Computed properties of TlGa3S4 (I422)

This crystal was derived from TlSe (I4/mcm) by replacing Se by S, then replacing 75% of the Tl by Ga in an ordered pattern.

We optimised the atoms and lattice with plane-wave r2SCAN in VASP, keeping the symmetry. We then ran the hybrid HSE06 (PySCF) on the result. For comparison we relaxed it with PBEsol (VASP).

Computing times, on virtual CPUs of a shared Intel Xeon server
Method | k-points | One run
r2SCAN (VASP) | 5×5×5 | not given
r2SCAN (GPAW) | 5×5×5 | 79 s on 4 CPUs
PBEsol (VASP) | 5×5×5 | not given
TASK (GPAW) | 5×5×5 | 97 s on 2 CPUs
HSE06 (PySCF) | 3×3×3 | not given
One run is the wall time to compute the 8-atom cell from scratch, at fixed geometry with those k-points, plus any analysis of its bands, orbitals and charges, which differs between methods.

A machine-learned potential finds that this structure, once disturbed, distorts and gains at least 26 meV per atom. The HSE06 k-mesh misses a band edge, which was reached by a step of 0.47 eV along the r2SCAN bands. Spin-orbit coupling is left out of the properties listed below, though the crystal holds Tl. The formation energy's elemental references include the S8 molecule.

Property | r2SCAN | HSE06 | PBEsol
Band gap (eV) | 0.70 | 0.89 | 0.24
Formation energy (eV/atom) | −0.636 | n/a | −0.540
Volume per atom (Å³) | 22.69 | n/a | 21.52
Harmonic-mean electron mass (m_e) | 0.346 | n/a | n/a
Harmonic-mean hole mass (m_e) | 0.62 | n/a | n/a

In r2SCAN the gap is nearly direct; the valence edge is mainly S p; the conduction edge is mainly Ga p and Tl p. TASK in the program GPAW disagrees on the band gap, giving 1.20 eV.

At 0 K, PBEsol finds it unstable, with imaginary vibration at the zone centre (down to 50i cm⁻¹).

The crystal is tetragonal (I422). Its primitive cell in POSCAR format:
TlGa3S4
1.0
-3.8554 3.8554 3.0534
3.8554 -3.8554 3.0534
3.8554 3.8554 -3.0534
S Tl Ga
4 1 3
Direct
0.1579 0.6579 0.8158
0.3421 0.1579 0.5
0.6579 0.8421 0.5
0.8421 0.3421 0.1842
0.75 0.75 0
0.25 0.25 0
0.75 0.25 0.5
0.25 0.75 0.5